Relaxed structures from a DFT study of In on Ca's site in CaF2 (Fm-3m)

They can include metastable forms and reference structures, such as a clean host or a free molecule. Learned potentials proposed many of the starting structures, and made any amorphous part.

A periodic cell (Ca19F40In, charge +1), relaxed in r2SCAN:
60
Lattice="-2.7192 5.4383 8.1575 8.1575 5.4383 2.7192 -8.1575 5.4383 -2.7192" pbc="T T T"
F -6.868 6.728 -1.434
F -4.118 4.073 -1.346
F -4.116 6.805 -1.346
In 0.001 0.002 0.001
Ca -2.731 2.742 0.008
Ca -5.426 5.439 0.023
Ca 0 5.439 0.001
Ca -2.731 8.136 0.009
F -6.796 6.806 1.324
F -1.287 9.591 1.287
F 1.285 9.587 1.288
F -4.074 4.085 1.38
F -1.356 4.065 1.38
F 1.38 4.064 1.358
F -4.074 6.792 1.38
F -1.357 6.816 1.38
F 1.38 6.815 1.358
F -4.043 9.51 1.361
Ca 0.009 2.742 2.733
Ca -2.715 5.439 2.748
Ca 2.748 5.439 2.717
Ca 0.009 8.137 2.732
Ca -5.437 8.158 2.72
Ca -2.74 10.877 2.731
F 6.875 6.733 4.008
F -1.372 9.511 4.041
F 1.361 9.51 4.044
F -1.372 12.243 4.04
F -1.346 4.072 4.119
F 1.38 4.086 4.076
F -4.078 6.806 4.114
F -1.346 6.804 4.119
F 1.38 6.793 4.075
F 4.117 6.806 4.08
F -6.831 9.51 4.078
F -4.097 9.524 4.082
F -4.098 12.231 4.083
F -9.589 9.589 4.154
Ca 0.023 5.439 5.428
Ca -2.726 8.18 5.427
Ca 2.721 8.158 5.439
Ca -5.465 10.876 5.442
Ca -0.002 10.878 5.411
Ca -2.726 13.575 5.427
F 1.325 6.806 6.798
F -4.097 9.502 6.801
F -1.36 9.502 6.779
F 1.357 9.523 6.779
F 4.079 9.51 6.834
F 1.357 12.231 6.778
F -4.097 12.253 6.8
F -1.361 12.253 6.78
F -4.007 6.728 6.873
F -1.435 6.73 6.87
Ca 2.709 10.877 8.136
Ca 0.014 13.575 8.15
Ca 0.014 8.179 8.15
F 1.401 9.51 9.505
F 1.399 12.243 9.504
F 4.154 9.586 9.592

A periodic cell (Ca19F40In, charge -1), relaxed in r2SCAN:
60
Lattice="-2.7192 5.4383 8.1575 8.1575 5.4383 2.7192 -8.1575 5.4383 -2.7192" pbc="T T T"
In -8.156 5.44 -2.716
F -6.658 6.931 -1.211
Ca -2.729 2.726 -0.009
Ca -5.432 5.44 0.012
Ca 0.001 5.439 0.001
Ca -2.728 8.153 -0.01
F -4.086 4.077 1.338
F -1.366 4.104 1.331
F -4.085 6.802 1.339
F -1.366 6.773 1.331
F 1.331 4.104 1.368
F 4.029 4.091 1.374
F -6.802 6.792 1.419
F 1.331 6.774 1.369
F 4.03 6.787 1.373
F -4.137 9.525 1.354
F -1.509 9.383 1.503
F 1.502 9.385 1.509
Ca -0.01 2.725 2.73
Ca -2.714 5.439 2.689
Ca 2.689 5.439 2.717
Ca -5.437 8.159 2.72
Ca -0.009 8.152 2.73
Ca -2.73 10.877 2.725
F -9.367 9.384 3.938
F -1.372 4.092 4.03
F -4.072 6.792 4.02
F -1.372 6.787 4.03
F 1.339 4.077 4.087
F 1.339 6.801 4.087
F 4.02 6.793 4.073
F -6.738 9.524 4.085
F -4.057 9.515 4.072
F -1.346 9.531 4.129
F 1.355 9.524 4.138
F -4.056 12.239 4.072
F -1.345 12.226 4.131
F 6.649 6.931 4.221
Ca 0.012 5.44 5.435
Ca -2.707 8.164 5.429
Ca 2.72 8.159 5.439
Ca -5.407 10.878 5.442
Ca -2.709 13.592 5.429
Ca -0.002 10.877 5.469
F -4.219 6.933 6.649
F -1.21 6.931 6.659
F 4.086 9.524 6.738
F 1.42 6.793 6.805
F -6.747 9.529 6.785
F -4.048 9.543 6.791
F -1.35 9.543 6.828
F 1.368 9.516 6.82
F -6.748 12.225 6.785
F -4.048 12.211 6.791
F -1.35 12.211 6.829
F 1.368 12.24 6.819
Ca 2.715 10.877 8.146
Ca 0.012 8.164 8.168
Ca 0.011 13.591 8.169
F 3.937 9.383 9.367

A periodic cell (Ca19F40In, atomic moments summing to 0.8 μB), relaxed in r2SCAN:
60
Lattice="-2.7192 5.4383 8.1575 8.1575 5.4383 2.7192 -8.1575 5.4383 -2.7192" pbc="T T T"
F -4.076 4.081 -1.358
F -4.076 6.797 -1.358
F -6.772 6.825 -1.333
In 0.002 0.001 0.001
Ca -2.726 2.731 0
Ca -5.433 5.439 0.012
Ca 0.001 5.439 0.001
Ca -2.726 8.147 0
F -4.079 4.081 1.361
F -1.36 4.084 1.359
F 1.359 4.084 1.362
F 4.078 4.081 1.359
F -6.798 6.8 1.367
F -4.079 6.796 1.361
F -1.36 6.794 1.359
F 1.359 6.794 1.362
F 4.078 6.797 1.359
F -4.084 9.516 1.359
F -1.385 9.492 1.385
F 1.385 9.492 1.387
Ca 0 2.731 2.728
Ca -2.716 5.439 2.721
Ca 2.722 5.439 2.717
Ca 0 8.147 2.728
Ca -5.437 8.158 2.72
Ca -2.729 10.877 2.724
F -1.358 4.081 4.077
F 1.361 4.082 4.08
F -4.076 6.8 4.073
F -1.358 6.797 4.077
F 1.361 6.797 4.08
F 4.073 6.8 4.078
F 6.773 6.825 4.104
F -9.49 9.492 4.055
F -6.79 9.516 4.081
F -4.078 9.52 4.079
F -1.36 9.519 4.082
F 1.359 9.516 4.086
F -4.078 12.235 4.078
F -1.36 12.236 4.081
Ca 0.012 5.439 5.435
Ca -2.718 8.169 5.431
Ca 2.72 8.158 5.439
Ca -5.439 10.877 5.442
Ca -0.002 10.877 5.438
Ca -2.718 13.585 5.431
F -4.102 6.824 6.773
F -1.332 6.825 6.774
F 1.367 6.8 6.8
F -4.077 9.522 6.797
F -1.357 9.523 6.8
F 1.361 9.52 6.798
F 4.081 9.516 6.792
F -4.077 12.232 6.797
F -1.357 12.233 6.8
F 1.361 12.235 6.798
Ca 2.716 10.877 8.147
Ca 0.009 8.169 8.159
Ca 0.009 13.585 8.159
F 4.056 9.492 9.492

A periodic cell (Ca19F40In, charge -5), relaxed in r2SCAN:
60
Lattice="-2.7192 5.4383 8.1575 8.1575 5.4383 2.7192 -8.1575 5.4383 -2.7192" pbc="T T T"
F -6.467 7.25 -0.937
Ca -5.495 5.402 -0.122
Ca -2.693 8.211 -0.108
Ca -2.815 2.703 -0.015
Ca -0.051 5.414 0.04
F -1.523 6.686 1.154
F -1.477 4.023 1.308
F -4.113 4.171 1.299
F -4.199 6.899 1.285
F 1.145 6.744 1.389
F 3.969 6.671 1.379
F -4.266 9.672 1.413
F 3.817 4.066 1.496
F 1.137 4.213 1.519
F -6.911 6.828 1.529
F -1.839 9.109 1.802
F 2.331 8.586 2.355
Ca -2.776 5.517 2.597
Ca 2.573 5.495 2.739
Ca -5.478 8.197 2.735
Ca 0.051 8.273 2.723
Ca -2.728 10.897 2.733
Ca -0.068 2.737 2.779
F -8.985 8.992 3.55
F -1.408 6.833 3.805
F -1.447 4.184 3.918
F -4.084 6.808 3.974
F -4.026 12.275 3.998
F 1.262 4.098 4.146
F 1.34 6.796 4.11
F 6.721 6.834 4.149
F 4.029 6.865 4.107
F -4.002 9.491 4.092
F -6.634 9.588 4.099
F -1.395 9.679 4.231
F 1.261 9.693 4.211
F -1.411 12.303 4.171
In -10.483 10.528 5.067
Ca 2.614 8.227 5.423
Ca -5.297 10.892 5.433
Ca -2.817 13.72 5.441
Ca -0.048 5.532 5.47
Ca -2.609 8.068 5.478
Ca -0.062 10.91 5.597
F -0.361 7.769 5.821
F -4.452 7.165 6.496
F 4.078 9.603 6.568
F -6.59 9.537 6.7
F -3.912 12.14 6.744
F 1.568 6.747 6.843
F -3.97 9.551 6.787
F -6.682 12.129 6.814
F 1.349 9.615 6.856
F 1.398 12.284 6.894
F -1.381 9.534 7.046
F -1.33 12.133 6.962
Ca 0.072 8.041 8.107
Ca 2.788 10.84 8.191
Ca -0.023 13.631 8.261
F 3.097 8.629 8.561

A periodic cell (Ca19F40In, charge -4, atomic moments summing to 0.4 μB), relaxed in r2SCAN:
60
Lattice="-2.7192 5.4383 8.1575 8.1575 5.4383 2.7192 -8.1575 5.4383 -2.7192" pbc="T T T"
F -6.505 7.163 -0.983
Ca -5.459 5.337 -0.097
Ca -2.798 2.659 -0.021
Ca -0.1 5.43 -0.004
Ca -2.8 8.159 -0.039
F -1.552 6.672 1.188
F -1.447 4.043 1.301
F 3.962 6.665 1.344
F -4.218 6.811 1.296
F 1.119 6.756 1.323
F -4.255 9.556 1.316
F 3.935 4.033 1.35
F -4.083 4.092 1.356
F 1.214 4.161 1.395
F -6.924 6.832 1.503
F -1.734 9.171 1.647
F 2.377 8.486 2.431
Ca -2.798 5.449 2.634
Ca -0.07 2.732 2.743
Ca 2.581 5.462 2.676
Ca -5.509 8.157 2.708
Ca -2.732 10.856 2.689
Ca 0.042 8.262 2.761
F -9.205 9.16 3.701
F -1.468 6.795 3.843
F -1.467 4.136 3.962
F -4.148 6.74 3.966
F -4.04 9.449 4.04
F -6.702 9.566 4.041
F -4.024 12.232 4.011
F 1.25 4.089 4.093
F 1.312 6.725 4.065
F 4.001 6.764 4.076
F -1.399 12.271 4.142
F 6.637 6.898 4.202
F -1.414 9.644 4.16
F 1.268 9.694 4.2
Ca 2.603 8.183 5.328
Ca -5.36 10.842 5.396
In -10.122 10.872 5.423
Ca -2.768 13.625 5.411
Ca -0.036 5.542 5.488
Ca -2.614 8.088 5.48
Ca -0.081 10.897 5.55
F -0.326 7.813 5.746
F -4.409 7.071 6.502
F -6.593 9.507 6.714
F 4.013 9.486 6.709
F -4.005 9.551 6.749
F -4.072 12.232 6.717
F 1.595 6.797 6.835
F 1.372 9.577 6.84
F -6.7 12.172 6.771
F -1.415 9.594 6.949
F -1.438 12.196 6.864
F 1.303 12.291 6.872
Ca -0.007 8.069 8.05
Ca 2.689 10.879 8.155
Ca -0.062 13.647 8.284
F 3.875 9.39 9.364

A periodic cell (Ca19F40In, charge -2, atomic moments summing to 0.4 μB), relaxed in r2SCAN:
60
Lattice="-2.7192 5.4383 8.1575 8.1575 5.4383 2.7192 -8.1575 5.4383 -2.7192" pbc="T T T"
F -6.539 6.921 -1.088
In 0 0.005 0
Ca -2.686 2.691 -0.016
Ca 0.001 5.439 0.001
Ca -2.687 8.188 -0.013
Ca -5.352 5.44 0.073
F -4.052 4.05 1.348
F -1.373 4.107 1.327
F -4.053 6.827 1.347
F -1.372 6.766 1.323
F 1.325 4.109 1.374
F 3.989 4.086 1.372
F 1.325 6.77 1.373
F 3.987 6.791 1.372
F -4.173 9.539 1.364
F -6.793 6.78 1.454
F -1.634 9.389 1.624
F 1.621 9.394 1.63
Ca -0.013 2.691 2.687
Ca -2.708 5.442 2.683
Ca 2.684 5.439 2.709
Ca -5.435 8.158 2.719
Ca -0.016 8.188 2.689
Ca -2.79 10.874 2.805
F -9.251 9.4 3.826
F -1.371 4.085 3.988
F -4.083 6.779 3.987
F -1.37 6.791 3.986
F 1.347 4.05 4.054
F 1.349 6.827 4.053
F 3.99 6.781 4.085
F -6.707 9.536 4.074
F -4.066 9.49 4.106
F -4.064 12.266 4.104
F -1.346 9.526 4.174
F 1.366 9.537 4.172
F -1.346 12.231 4.17
F 6.533 6.916 4.334
Ca 0.073 5.44 5.353
Ca 2.718 8.158 5.439
Ca -5.401 10.877 5.449
Ca -2.702 8.129 5.471
Ca -0.009 10.876 5.476
Ca -2.703 13.626 5.471
F -4.338 6.923 6.528
F -1.083 6.926 6.534
F 4.076 9.536 6.705
F 1.456 6.778 6.795
F -6.705 9.525 6.787
F -4.042 9.548 6.785
F 1.336 9.489 6.812
F -1.345 9.55 6.836
F -6.706 12.23 6.786
F -4.043 12.208 6.785
F -1.345 12.21 6.833
F 1.335 12.266 6.811
Ca 2.635 10.877 8.086
Ca -0.032 8.129 8.173
Ca -0.03 13.626 8.174
F 3.822 9.395 9.247

A periodic cell (Ca19F40In, charge -2, atomic moments summing to 0.4 μB), relaxed in r2SCAN:
60
Lattice="-2.7192 5.4383 8.1575 8.1575 5.4383 2.7192 -8.1575 5.4383 -2.7192" pbc="T T T"
F -6.616 6.957 -1.097
Ca -2.734 2.709 -0.004
Ca -5.409 5.442 0.038
Ca -0.006 5.442 0.008
Ca -2.718 8.175 -0.02
F -4.089 4.062 1.333
F -1.372 4.075 1.334
F -1.388 6.701 1.26
F -4.089 6.82 1.342
F -4.231 9.559 1.338
F 1.312 4.106 1.399
F 4.006 4.09 1.366
F 1.306 6.786 1.369
F 3.986 6.785 1.379
F -6.796 6.785 1.465
F 1.588 9.37 1.556
F -1.839 9.079 1.824
Ca -0.018 2.72 2.748
Ca -2.731 5.433 2.66
Ca 2.663 5.444 2.71
Ca -5.432 8.165 2.724
Ca -0.02 8.178 2.734
Ca -2.731 10.875 2.74
F -1.399 6.752 3.914
F -9.345 9.369 3.915
F -1.394 4.087 4.023
F -4.089 6.777 4.014
F 1.309 4.069 4.097
F 1.345 6.801 4.076
F 4.016 6.795 4.076
F -6.734 9.511 4.091
F -4.056 9.502 4.084
F -4.021 12.241 4.07
F -1.327 12.228 4.14
F 6.634 6.943 4.241
F 1.363 9.53 4.152
F -1.338 9.559 4.223
Ca 0.014 5.441 5.422
Ca -2.693 8.129 5.442
Ca 2.706 8.141 5.447
Ca -2.703 13.597 5.419
Ca -5.377 10.857 5.457
Ca 0 10.872 5.502
F -0.75 7.354 6.207
F -4.328 6.947 6.6
F 4.072 9.522 6.704
F 1.532 6.737 6.835
F -6.714 9.523 6.788
F -4.029 9.525 6.801
F 1.366 9.492 6.822
F -6.733 12.214 6.795
F -4.038 12.21 6.767
F -1.355 12.244 6.832
F 1.359 12.244 6.833
F -1.348 9.632 6.909
In -2.682 5.493 8.122
Ca 2.683 10.865 8.127
Ca -0.014 8.133 8.17
Ca 0.008 13.603 8.17
F 3.901 9.364 9.276

A periodic cell (Ca19F40In, charge -3), relaxed in r2SCAN:
60
Lattice="-2.7192 5.4383 8.1575 8.1575 5.4383 2.7192 -8.1575 5.4383 -2.7192" pbc="T T T"
F -5.817 7.777 -0.378
Ca -2.718 2.731 -0.043
Ca -5.428 5.545 -0.046
Ca -2.727 8.268 0.056
In -0.016 10.893 0.603
F -1.317 6.733 1.163
F -4.086 4.094 1.269
F -1.374 4.134 1.28
F 1.236 4.203 1.302
F -4.076 6.75 1.343
F 1.318 6.798 1.292
F -4.231 9.667 1.28
F -6.849 6.759 1.531
F 1.649 9.257 1.652
F -2.409 8.513 2.369
Ca -2.689 5.466 2.623
Ca -5.383 8.173 2.633
Ca 0.085 2.712 2.702
Ca 2.626 5.476 2.651
Ca -0.124 8.177 2.663
Ca -2.703 10.787 2.689
F -1.35 4.058 4.014
F -1.348 6.697 3.992
F 1.29 6.847 4.036
F 3.965 6.832 3.995
F -9.5 9.52 4.03
F -6.773 9.503 4.033
F -4.034 12.251 3.971
F 1.305 4.136 4.097
F -4.08 6.787 4.052
F -4.11 9.537 4.079
F -1.316 12.197 4.146
F -1.267 9.574 4.221
F 1.371 9.567 4.152
F 6.484 7.094 4.369
Ca -0.004 5.445 5.439
Ca -2.693 8.139 5.363
Ca 2.71 8.175 5.387
Ca -5.382 10.89 5.384
Ca -2.684 13.599 5.376
Ca 0.038 10.868 5.535
F -1.14 7.028 6.518
F -3.947 12.145 6.643
F -4.037 9.468 6.73
F -6.705 9.564 6.725
F 4.11 9.555 6.652
F -6.572 12.23 6.725
F -4.081 6.799 6.759
F 1.443 6.765 6.757
F 1.39 9.474 6.845
F -1.331 9.554 6.842
F -1.297 12.282 6.8
F 1.415 12.26 6.849
Ca -2.718 10.88 8.057
Ca 0.014 13.636 8.141
Ca 2.742 10.874 8.157
Ca -0.039 8.099 8.256
F 3.882 9.273 9.218
F 1.301 9.628 9.483
F 1.34 12.283 9.495

A periodic cell (Ca19F40In, charge -3), relaxed in r2SCAN:
60
Lattice="-2.7192 5.4383 8.1575 8.1575 5.4383 2.7192 -8.1575 5.4383 -2.7192" pbc="T T T"
F -6.607 7.036 -1.017
Ca -2.735 2.748 -0.004
Ca -5.438 5.461 0.021
Ca -2.71 8.268 0.09
In -0.1 10.839 0.11
F -1.353 6.752 1.213
F -4.096 4.092 1.326
F -1.385 4.152 1.329
F -4.145 6.803 1.301
F -4.262 9.658 1.281
F 1.288 4.148 1.404
F 3.981 4.133 1.364
F 1.276 6.832 1.355
F 3.963 6.827 1.375
F -6.798 6.848 1.513
F 1.568 9.37 1.56
F -2.49 8.489 2.441
Ca -2.741 5.512 2.644
Ca 2.609 5.515 2.701
Ca -5.359 8.222 2.723
Ca -0.159 8.227 2.706
Ca -2.685 10.799 2.683
Ca -0.028 2.771 2.778
F -9.35 9.298 3.881
F -1.429 4.095 4.015
F -1.36 6.667 3.96
F -4.108 6.777 4.031
F 4 6.839 4.047
F -4.014 12.251 4.016
F 1.29 4.13 4.129
F 1.31 6.852 4.07
F -6.74 9.534 4.102
F 1.365 9.584 4.147
F -1.318 12.239 4.146
F -4.096 9.574 4.151
F -1.297 9.632 4.232
F 6.587 7.058 4.292
Ca -2.684 8.136 5.393
Ca 2.68 8.157 5.429
Ca -2.721 13.599 5.385
Ca -0.036 5.485 5.488
Ca -5.38 10.905 5.475
Ca 0.02 10.902 5.524
F -0.668 7.507 6.116
F -4.364 7.004 6.585
F 4.056 9.549 6.682
F 1.53 6.754 6.849
F -4.028 9.546 6.809
F 1.369 9.513 6.84
F -6.727 9.566 6.792
F -4.027 12.237 6.751
F -1.346 12.244 6.834
F -6.718 12.274 6.809
F -1.354 9.667 6.925
F 1.38 12.28 6.851
Ca -2.726 10.908 8.146
Ca 2.684 10.881 8.146
Ca -0.05 8.13 8.176
Ca -0.001 13.634 8.164
F 3.893 9.356 9.263

A periodic cell (Ca19F40In, charge -3, atomic moments summing to 0.8 μB), relaxed in r2SCAN:
60
Lattice="-2.7192 5.4383 8.1575 8.1575 5.4383 2.7192 -8.1575 5.4383 -2.7192" pbc="T T T"
F -6.034 7.541 -0.634
Ca -2.756 2.756 -0.056
Ca -5.476 5.49 0.012
Ca -2.741 8.206 0.012
In -0.059 10.854 0.671
F -1.327 6.72 1.191
F -4.092 4.104 1.293
F -1.379 4.132 1.269
F 1.239 4.199 1.337
F 4.001 4.166 1.338
F -4.084 6.786 1.316
F 1.302 6.806 1.315
F 4.013 6.821 1.347
F -4.241 9.638 1.272
F -6.804 6.786 1.57
F 1.693 9.237 1.594
F -2.25 8.671 2.207
Ca -2.68 5.479 2.62
Ca 0.029 2.679 2.721
Ca 2.614 5.473 2.667
Ca -5.37 8.194 2.662
Ca -0.077 8.22 2.72
Ca -2.668 10.824 2.736
F -9.362 9.407 3.932
F -1.368 4.085 3.989
F -1.362 6.74 3.999
F -4.064 6.789 4.014
F 3.95 6.818 4.012
F -6.714 9.526 4.043
F -4.02 12.261 4.012
F 1.303 4.095 4.09
F 1.299 6.835 4.061
F -4.062 9.521 4.083
F 1.381 9.527 4.171
F -1.337 12.233 4.175
F 6.43 7.126 4.324
F -1.31 9.543 4.302
Ca -0.001 5.445 5.423
Ca -2.693 8.12 5.421
Ca 2.741 8.158 5.408
Ca -5.351 10.894 5.393
Ca -2.687 13.63 5.41
Ca 0.03 10.874 5.503
F -1.109 7.013 6.568
F -4.225 6.937 6.658
F -4.022 9.526 6.747
F -6.697 9.577 6.724
F 4.113 9.562 6.663
F -6.589 12.228 6.712
F -3.958 12.183 6.7
F 1.463 6.78 6.766
F 1.407 9.499 6.829
F -1.296 12.234 6.814
F -1.307 9.554 6.882
F 1.424 12.257 6.851
Ca -2.708 10.885 8.096
Ca 0.037 13.615 8.119
Ca 0.029 8.147 8.189
Ca 2.748 10.884 8.161
F 3.834 9.264 9.218

A periodic cell (Ca38F78In, charge +1), relaxed in r2SCAN:
117
Lattice="-8.1575 5.4383 8.1575 -8.1575 -8.1575 5.4383 8.1575 5.4383 8.1575" pbc="T T T"
In -0.001 0 0.001
F -1.283 -1.282 1.285
Ca -2.736 -0.001 2.738
F -1.362 -1.36 4.047
F -1.361 1.367 4.041
F 1.364 1.365 4.039
F -4.077 -4.077 4.079
F -4.08 -1.362 4.081
F -4.079 1.359 4.079
Ca -5.421 -5.421 5.439
Ca -2.719 -2.719 5.446
Ca -5.441 -0.008 5.437
Ca 0 0.002 5.431
Ca -2.718 2.721 5.436
Ca 2.719 2.723 5.437
F -6.876 -6.874 6.721
F -6.796 -4.11 6.798
F -4.08 -4.077 6.801
F -6.806 -1.359 6.799
F -4.08 -1.359 6.797
F -1.354 -1.36 6.799
F -6.797 1.39 6.797
F -4.082 1.36 6.795
F -1.359 1.36 6.778
F 1.36 1.36 6.779
F -4.114 4.077 6.794
F -1.372 4.084 6.796
F 1.372 4.084 6.794
F 4.114 4.077 6.796
F -6.877 4.155 6.876
Ca -2.719 0.002 8.148
Ca 0 2.725 8.144
Ca -8.157 -5.417 8.176
Ca -5.441 -2.71 8.158
Ca -8.158 0.008 8.16
Ca -5.422 2.702 8.157
Ca -2.726 5.438 8.159
Ca 2.725 5.438 8.157
F -6.875 4.155 9.441
F -9.515 -4.068 9.516
F -6.799 -4.069 9.517
F -4.08 -4.077 9.515
F -4.08 -1.356 9.517
F -1.363 -1.359 9.546
F -9.516 -1.34 9.52
F -6.798 -1.339 9.517
F -9.519 1.398 9.522
F -6.797 1.398 9.524
F -4.078 1.359 9.515
F -1.359 1.359 9.508
F 1.359 1.359 9.506
F -4.114 4.075 9.52
F -1.37 4.075 9.51
F 1.37 4.077 9.513
F 4.114 4.076 9.519
Ca -8.157 -2.707 10.883
Ca -2.738 -2.717 10.86
Ca -10.876 0.003 10.88
Ca -5.44 0.002 10.881
Ca 0 0.018 10.853
Ca -8.157 2.701 10.901
Ca -2.718 2.717 10.873
Ca 2.718 2.717 10.873
Ca -5.421 5.436 10.895
Ca -0.001 5.426 10.87
F -12.272 -1.357 12.234
F -9.528 -1.357 12.241
F -6.788 -1.356 12.244
F -4.044 -1.356 12.234
F -1.361 1.321 12.23
F 1.361 1.321 12.231
F -9.517 1.36 12.248
F -6.799 1.36 12.246
F -4.08 1.36 12.239
F -6.795 4.078 12.208
F -4.078 4.075 12.237
F -1.36 4.058 12.237
F 1.358 4.059 12.234
F -4.078 6.796 12.239
F -1.359 6.788 12.237
F 1.358 6.787 12.237
F -1.283 -1.437 12.313
Ca -8.158 -0.006 13.61
Ca -2.736 0.017 13.598
Ca -5.439 2.717 13.605
Ca 0 2.712 13.594
Ca -2.717 5.429 13.595
Ca -0.001 8.136 13.578
F -1.28 -1.434 14.878
F -12.272 -1.357 14.958
F -9.53 -1.365 14.96
F -6.786 -1.365 14.958
F -4.044 -1.358 14.961
F -1.361 1.329 14.957
F -9.517 1.359 14.975
F -6.799 1.359 14.976
F -4.076 1.359 14.958
F -6.804 4.079 14.955
F -4.078 4.078 14.957
F -1.352 4.079 14.955
F -4.077 6.796 14.952
F -1.362 6.829 14.956
F -1.281 9.592 15.032
Ca -10.877 -0.003 16.317
Ca -5.44 -0.002 16.318
Ca -8.158 2.717 16.323
Ca -2.717 2.727 16.317
Ca -5.439 5.438 16.307
Ca -2.737 8.14 16.314
F -9.522 1.355 17.714
F -6.797 1.353 17.712
F -4.079 1.361 17.675
F -6.796 4.079 17.707
F -4.077 4.081 17.673
F -4.08 6.797 17.674
Ca -5.422 2.72 19.015
F -6.876 4.001 20.469

A periodic cell (Ca38F78In, charge -1), relaxed in r2SCAN:
117
Lattice="-8.1575 5.4383 8.1575 -8.1575 -8.1575 5.4383 8.1575 5.4383 8.1575" pbc="T T T"
In 0 0 0
F -1.512 -1.508 1.506
Ca -2.731 0.001 2.729
F -4.073 -4.074 4.073
F -4.085 -1.358 4.086
F -1.357 -1.356 4.123
F -4.083 1.364 4.082
F -1.357 1.355 4.133
F 1.358 1.355 4.131
Ca -5.427 -5.429 5.438
Ca -2.718 -2.716 5.434
Ca -5.441 0.004 5.441
Ca -2.715 2.716 5.443
Ca 2.716 2.717 5.443
Ca 0.001 -0.001 5.453
F -6.647 3.933 6.651
F -4.073 -4.072 6.798
F -6.8 -4.035 6.793
F -6.793 -1.36 6.799
F -4.079 -1.36 6.796
F -1.366 -1.359 6.798
F -6.8 1.314 6.8
F -4.073 1.352 6.798
F -1.36 1.361 6.821
F 1.362 1.361 6.822
F -4.026 4.079 6.801
F -1.342 4.073 6.799
F 1.343 4.074 6.798
F 4.026 4.081 6.802
F -6.65 -6.655 6.947
Ca -8.159 -5.433 8.165
Ca -5.44 -2.723 8.154
Ca -8.158 -0.015 8.157
Ca -2.718 -0.004 8.161
Ca -5.427 2.709 8.16
Ca 0 2.716 8.164
Ca -2.703 5.437 8.157
Ca 2.702 5.439 8.158
F -9.519 -4.083 9.521
F -6.796 -4.083 9.522
F -4.085 -4.083 9.512
F -9.519 -1.384 9.52
F -6.796 -1.384 9.518
F -4.086 -1.36 9.511
F -1.358 -1.362 9.472
F -9.514 1.306 9.513
F -6.803 1.306 9.515
F -4.073 1.354 9.52
F -1.362 1.364 9.521
F 1.363 1.365 9.518
F -4.028 4.083 9.517
F -1.342 4.079 9.521
F 1.342 4.08 9.523
F 4.027 4.083 9.514
F -6.649 3.932 9.662
Ca -8.157 -2.727 10.875
Ca -2.731 -2.72 10.866
Ca -10.873 -0.005 10.875
Ca -5.443 -0.005 10.875
Ca 0.002 0.008 10.87
Ca -8.16 2.711 10.883
Ca -2.716 2.724 10.878
Ca 2.715 2.724 10.878
Ca -5.427 5.439 10.887
Ca -0.001 5.446 10.879
F -1.509 -1.213 12.091
F -12.185 -1.365 12.239
F -9.5 -1.361 12.23
F -6.816 -1.361 12.232
F -4.13 -1.364 12.236
F -9.521 1.354 12.235
F -6.796 1.355 12.232
F -4.085 1.365 12.233
F -1.355 1.412 12.238
F 1.356 1.413 12.24
F -4.072 4.079 12.242
F -1.362 4.102 12.235
F 1.361 4.103 12.233
F -4.074 6.802 12.241
F -1.362 6.801 12.231
F 1.361 6.801 12.232
F -6.8 4.081 12.281
Ca -8.158 0.002 13.589
Ca -2.732 0.01 13.593
Ca -5.44 2.723 13.592
Ca 0 2.734 13.596
Ca -2.718 5.442 13.599
Ca 0 8.152 13.587
F -1.51 9.372 14.804
F -9.52 1.357 14.931
F -6.798 1.358 14.932
F -12.185 -1.362 14.95
F -9.501 -1.355 14.955
F -6.816 -1.354 14.954
F -4.132 -1.36 14.952
F -4.085 1.367 14.955
F -1.358 1.405 14.953
F -6.792 4.078 14.955
F -4.079 4.079 14.957
F -1.365 4.079 14.954
F -4.085 6.791 14.955
F -1.358 6.753 14.96
F -1.511 -1.214 15.101
Ca -10.874 0.002 16.309
Ca -5.443 0.002 16.31
Ca -8.159 2.72 16.3
Ca -2.717 2.714 16.312
Ca -5.44 5.434 16.319
Ca -2.731 8.148 16.315
F -9.516 1.364 17.622
F -6.801 1.364 17.62
F -6.801 4.075 17.63
F -4.075 1.355 17.671
F -4.073 4.077 17.667
F -4.085 6.793 17.68
Ca -5.427 2.717 19.024
F -6.647 4.226 20.247
